Relaxed structures: SiSe2

In SiSe2, a fraction x of the Se atoms was replaced by S. Every composition used one cell of 6 atoms with 4 of these sites, and the atoms and the lattice relaxed.

Si2Se3S (P1), relaxed in PBE+D3(BJ):
6
Lattice="-2.8356 4.8156 2.8714 2.8514 -4.8114 2.8804 2.8561 4.8248 -2.8646" pbc="T T T"
S 1.193 1.12 -0.004
Se 1.617 6.079 0.013
Si 0.02 0.012 1.42
Se 1.329 -1.183 2.874
Se 1.572 3.62 2.891
Si 0.028 0.015 4.331

SiSeS (Ima2), relaxed in PBE+D3(BJ):
{"group": "Ima2", "cell": {"a": 5.669, "b": 5.591, "c": 9.681}, "sites": [["S", "4b", 0.25, 0.7039, 0.6293], ["Se", "4b", 0.25, 0.2362, 0.373], ["Si", "4a", 0, 0, 0.2477]]}

Si2SeS3 (Cm), relaxed in PBE+D3(BJ):
{"group": "Cm", "cell": {"a": 11.115, "b": 5.597, "c": 5.481, "beta": 119.39}, "sites": [["S", "2a", 0.1189, 0.5, 0.3299], ["S", "2a", 0.1201, 0, 0.9099], ["S", "2a", 0.3869, 0.5, 0.1107], ["Se", "2a", 0.3718, 0, 0.6417], ["Si", "4b", 0.0011, 0.2474, 0.0039]]}
